Relaxed structures: KCuH2O2

In KCuH2O2, every K atom was replaced by Na, Rb or Cs. Each began in the structure of KCuH2O2, and the atoms and the lattice relaxed within its symmetry.

KCuH2O2 (C2), unstable to distortion according to a learned potential, relaxed in PBEsol (doubtful):
{"group": "C2", "cell": {"a": 7.247, "b": 6.085, "c": 3.988, "beta": 107.85}, "sites": [["Cu", "2b", 0, 0.8357, 0.5], ["H", "4c", 0.2319, 0.9864, 0.9496], ["K", "2b", 0, 0.3296, 0.5], ["O", "4c", 0.2322, 0.8421, 0.8385]]}

RbCuH2O2 (C2), held on the lattice of KCuH2O2, relaxed in PBEsol (doubtful):
{"group": "C2", "cell": {"a": 7.247, "b": 6.084, "c": 3.987, "beta": 107.84}, "sites": [["Cu", "2b", 0, 0.8353, 0.5], ["H", "4c", 0.2246, 0.9866, 0.9581], ["O", "4c", 0.2238, 0.8399, 0.8544], ["Rb", "2b", 0, 0.3339, 0.5]]}
